Ba2PSbS6 (Fm-3m)

Ba2PSbS6 was built from Ba2BiSbS6 (Fm-3m; itself made from Ba2BiSbO6 by substitution) by replacing Bi by Sc, then replacing Sc by P.

Method
LDA: plane-wave DFT (GPAW), gave the structure
PET-OMAD-S: machine-learned potential, relaxed for itself

Computing times, on virtual CPUs of a shared server
Method | k-points | One run
LDA (GPAW) | 6×6×6 | 92 s on 4 CPUs
PET-OMAD-S | n/a | 2.2 s on 1 CPU
One run is the wall time to compute the 10-atom cell from scratch, at fixed geometry with those k-points, plus any analysis of its bands, orbitals and charges, which differs between methods.

A machine-learned potential finds that this structure, once disturbed, distorts and gains at least 160 meV per atom. The density of states is a broadened average over interpolated bands, and can be 20% or more from the value at the Fermi level itself. The formation energy's elemental references include orthorhombic P and the S8 molecule.

Structure
The crystal is cubic, Fm-3m (No. 225), with a = 9.631 Å. Its sites are S 24e (0, 0, 0.264); Sb 4a (0, 0, 0); Ba 8c (1/4, 1/4, 1/4); P 4b (0, 0, 1/2).

Stability
At 0 K, PET-OMAD-S finds it unstable, with imaginary vibration at the zone centre (down to 119i cm⁻¹).

Properties
Method | Formation energy (eV/atom) | Volume per atom (Å³) | Bulk modulus (GPa) | Density of states at E_F (states/eV per atom)
LDA | −1.022 | 22.33 | n/a | 0.45
PET-OMAD-S | −0.928 | 22.80 | 67 | n/a

It has no band gap in LDA, and the states at the Fermi level are mainly S p.